Relaxed structures: CuGe2P3

One point defect at a time was put into CuGe2P3: Cu vacancy; P interstitial; O interstitial. The perfect cell has 30 atoms. Its lattice was held, and the atoms relaxed.

A neutral Cu vacancy in CuGe2P3 (Imm2), 30-atom cell, relaxed in r2SCAN:
29
Lattice="-5.6756 -5.6533 -2.6828 -5.6756 5.6533 -2.6828 7.5675 0 -5.3656" pbc="T T T"
P -2.011 0 -9.552
Ge -1.891 -1.82 -8.156
Ge -1.891 1.82 -8.156
P -3.787 -1.829 -6.713
P 0.005 -1.83 -6.71
P 3.789 -1.828 -6.71
P -3.787 1.829 -6.713
P 0.005 1.83 -6.71
P 3.789 1.828 -6.71
Ge -0.006 -3.837 -5.475
Ge -0.006 3.837 -5.475
Ge -3.813 -3.801 -5.44
Cu -7.62 0 -5.36
Cu -3.793 0 -5.376
Cu 0.013 0 -5.375
Cu 3.833 0 -5.365
Ge -3.813 3.801 -5.44
P 5.791 0 -4.191
P -5.701 0 -4.149
P -1.892 0 -4.142
P 1.92 0 -4.144
P -5.675 -3.904 -3.977
P -1.9 -3.83 -4.027
P -1.9 3.83 -4.027
P -5.675 3.904 -3.977
Ge -5.673 -1.876 -2.795
Ge -1.86 -1.854 -2.756
Ge -5.673 1.876 -2.795
Ge -1.86 1.854 -2.756

A neutral Cu vacancy in CuGe2P3 (Imm2), 30-atom cell, relaxed in PBEsol:
29
Lattice="-5.6721 -5.64 -2.671 -5.6721 5.64 -2.671 7.5628 0 -5.3421" pbc="T T T"
P -2.065 0 -9.555
Ge -1.896 -1.812 -8.129
Ge -1.896 1.812 -8.129
P -3.79 -1.817 -6.675
P 0.002 -1.809 -6.676
P 3.79 -1.809 -6.673
P -3.79 1.817 -6.675
P 0.002 1.809 -6.676
P 3.79 1.809 -6.673
Ge -0.005 -3.831 -5.463
Ge -0.005 3.831 -5.463
Ge -3.815 -3.797 -5.408
Ge -3.815 3.797 -5.408
Cu -7.639 0 -5.322
Cu -3.798 0 -5.348
Cu 0.02 0 -5.34
Cu 3.853 0 -5.33
P -5.71 0 -4.154
P 5.84 0 -4.22
P -1.893 0 -4.146
P 1.934 0 -4.143
P -1.894 -3.836 -4
P -1.894 3.836 -4
P -5.67 -3.944 -3.922
P -5.67 3.944 -3.922
Ge -5.669 -1.876 -2.785
Ge -5.669 1.876 -2.785
Ge -1.85 -1.845 -2.74
Ge -1.85 1.845 -2.74

A neutral P interstitial in CuGe2P3 (Imm2), 30-atom cell, relaxed in r2SCAN:
31
Lattice="-5.6756 -5.6533 -2.6828 -5.6756 5.6533 -2.6828 7.5675 0 -5.3656" pbc="T T T"
P -1.814 -0.047 -9.543
Ge -1.836 1.855 -8.223
Ge -1.89 -1.839 -8.112
Ge 1.753 -1.645 -8.056
P 3.819 -1.842 -6.841
P -3.656 1.783 -6.753
P 0.007 1.855 -6.779
P -3.778 -1.865 -6.723
P 3.694 1.853 -6.743
P -0.068 -1.716 -6.6
Ge -3.422 -3.965 -5.761
Ge -3.74 3.809 -5.563
Ge 0.22 -3.779 -5.538
Cu -7.494 0.031 -5.464
Cu 3.904 -0.045 -5.537
Ge 0.016 3.804 -5.487
Cu -3.754 -0.032 -5.41
Cu -0.009 0.122 -5.364
P 1.986 -0.122 -4.408
P -1.631 -3.846 -4.193
P -1.88 0.046 -4.174
P 5.723 -0.016 -4.202
P -5.648 0.065 -4.198
P -5.662 3.834 -4.152
P -1.892 3.862 -4.094
P -4.31 -4.162 -3.734
P -6.344 -3.645 -3.703
Ge -1.864 -1.881 -2.914
Ge -5.702 1.907 -2.838
Ge -2.063 1.894 -2.849
Cu -5.636 5.57 -2.725

A neutral P interstitial in CuGe2P3 (Imm2), 30-atom cell, relaxed in PBEsol:
31
Lattice="-5.6721 -5.64 -2.671 -5.6721 5.64 -2.671 7.5628 0 -5.3421" pbc="T T T"
P -1.812 -0.047 -9.535
Ge -1.835 1.847 -8.194
Ge -1.889 -1.834 -8.076
Ge 1.747 -1.638 -8.02
P 3.815 -1.829 -6.812
P -3.781 -1.859 -6.687
P -3.651 1.757 -6.714
P 0.008 1.841 -6.749
P 3.698 1.838 -6.703
P -0.075 -1.693 -6.557
Ge -3.434 -3.965 -5.729
Ge 0.23 -3.767 -5.526
Cu 3.901 -0.043 -5.508
Ge -3.734 3.792 -5.538
Ge 0.017 3.8 -5.47
Cu -7.496 0.044 -5.445
Cu -3.757 -0.042 -5.381
Cu -0.009 0.135 -5.327
P 1.982 -0.132 -4.407
P -1.628 -3.844 -4.178
P -1.884 0.046 -4.178
P 5.722 -0.01 -4.212
P -5.649 0.063 -4.206
P -5.654 3.835 -4.134
P -1.886 3.866 -4.069
P -4.284 -4.118 -3.659
P -6.37 -3.668 -3.641
Ge -1.861 -1.878 -2.907
Ge -5.692 1.901 -2.829
Ge -2.055 1.889 -2.84
Cu -5.626 5.552 -2.719

A neutral O interstitial in CuGe2P3 (Imm2), 30-atom cell, relaxed in r2SCAN:
31
Lattice="-5.6756 -5.6533 -2.6828 -5.6756 5.6533 -2.6828 7.5675 0 -5.3656" pbc="T T T"
P -1.835 0.102 -9.588
Ge -1.874 -1.703 -8.23
Ge -1.863 1.847 -8.088
Cu 1.876 5.618 -7.996
P -3.778 -1.605 -6.86
P -0.022 -1.784 -6.701
P -3.796 1.724 -6.712
P 3.747 1.869 -6.665
O -3.703 -3.173 -6.582
P 3.782 -1.817 -6.648
P 0.006 1.834 -6.617
Ge -0.022 -3.788 -5.477
Ge -0.039 3.917 -5.499
Cu -7.483 -0.046 -5.355
Cu 3.705 0.017 -5.366
Ge -3.79 3.621 -5.379
Cu -3.774 -0.044 -5.328
Cu 0.003 -0.021 -5.301
Ge -3.773 -4.244 -5.153
P 5.604 0.057 -4.204
P 1.877 -0.24 -4.051
P -5.642 -0.038 -4.091
P -1.896 -0.023 -4.106
P -5.687 3.789 -3.964
P -1.884 3.784 -3.988
P -5.726 -3.859 -3.928
P -1.811 -3.86 -3.939
Ge -5.667 -1.861 -2.706
Ge -1.899 -1.859 -2.717
Ge -5.703 1.818 -2.718
Ge -1.901 1.812 -2.723

A neutral O interstitial in CuGe2P3 (Imm2), 30-atom cell, relaxed in PBEsol:
31
Lattice="-5.6721 -5.64 -2.671 -5.6721 5.64 -2.671 7.5628 0 -5.3421" pbc="T T T"
Cu -3.795 -0.036 -10.623
P -1.831 0.109 -9.569
Ge -1.872 -1.692 -8.196
Ge -1.858 1.842 -8.048
P -3.776 -1.595 -6.825
P -0.023 -1.763 -6.666
P -3.795 1.695 -6.68
O -3.7 -3.181 -6.583
P 3.781 -1.802 -6.609
P 0.007 1.82 -6.574
P 3.741 1.858 -6.627
Ge -0.018 -3.776 -5.459
Ge -0.043 3.912 -5.473
Ge -3.79 3.604 -5.359
Cu -7.476 -0.047 -5.328
Cu -3.771 -0.05 -5.286
Cu 0.003 -0.02 -5.268
Cu 3.699 0.021 -5.341
Ge -3.77 -4.244 -5.126
P 5.599 0.057 -4.209
P 1.876 -0.244 -4.058
P -5.639 -0.038 -4.087
P -1.893 -0.021 -4.102
P -1.887 3.789 -3.966
P -5.728 -3.859 -3.902
P -1.802 -3.858 -3.915
P -5.682 3.796 -3.94
Ge -5.663 -1.856 -2.689
Ge -1.897 -1.853 -2.702
Ge -5.703 1.816 -2.706
Ge -1.907 1.812 -2.708
